Monoclinic CuFe2Se4 from first principles

CuFe2Se4 was modelled from CoFe2Se4 (C2/m) by replacing Co by Cu.

We optimised the atoms and lattice with plane-wave PBEsol, keeping the symmetry. For comparison we relaxed it with the machine-learned potential PET-OMat-S and r2SCAN.

Computing times, on virtual CPUs of a shared AMD EPYC server
Method | k-points | One run
PBEsol | 11×7×11 | 92 s on 2 CPUs
r2SCAN | 11×7×11 | 2.3 min on 2 CPUs
HSE06 | 9×6×9 | 1.7 min on 16 CPUs
PET-OMat-S | n/a | under 1 s on 1 CPU
PBEsol+DMFT (w2dynamics) | 10×6×10 | not given
One run is the wall time to compute the 7-atom cell from scratch, at fixed geometry with those k-points, plus any analysis of its bands, orbitals and charges, which differs between methods. DMFT's k-points and times are for primitive cells, which can have fewer atoms, and one run covers its bands and all the iterations of its loop.

The density of states is a broadened average over interpolated bands, and can be 20% or more from the value at the Fermi level itself. Bulk CuFe2Se4 was computed with parallel spins. At its relaxed geometry under PBEsol, one antiparallel start ends within 15 meV per magnetic atom, so the true order is left open.

{"space_group": "C2/m (No. 12)", "abc_angstrom": [12.424, 3.52, 5.858], "angles": [90, 117.55, 90], "sites": [["Fe", "4i", 0.2541, 0, 0.2983], ["Cu", "2a", 0, 0, 0], ["Se", "4i", 0.1188, 0, 0.4684], ["Se", "4i", 0.3534, 0, 0.0152]]}

At 0 K, PBEsol finds no imaginary vibration at the zone centre, though PET-OMat-S finds almost no stiffness against one strain.

Property | Method and value
Formation energy (eV/atom) | PBEsol gives −0.250, PET-OMat-S gives −0.192
Spin moment per atom (μB) | PBEsol gives 0.22, r2SCAN gives 0.79
Volume per atom (Å³) | PBEsol gives 16.23, PET-OMat-S gives 17.35
Bulk modulus (GPa) | PBEsol gives 91
Density of states at E_F (states/eV per atom) | PBEsol gives 0.61, r2SCAN gives 0.61
Shear modulus (GPa) | PBEsol gives 26
Debye temperature from elasticity (K) | PBEsol gives 253
Highest phonon at Γ (cm⁻¹) | PBEsol gives 271, PET-OMat-S gives 274

It has no band gap in PBEsol, and the states at the Fermi level are mainly Fe d and Se p. Dynamical mean-field theory (PBEsol+DMFT in w2dynamics; U = 6.6 eV and J = 0.82 eV on Fe d; a static U of 3 eV on Se p) describes the paramagnet at 600 K. Such results depend on U and J, and some true Mott insulators stay metals. The paramagnet is a Fermi liquid. It has a mass enhancement of 1.8 and unscreened d moments of up to 0.7 μB.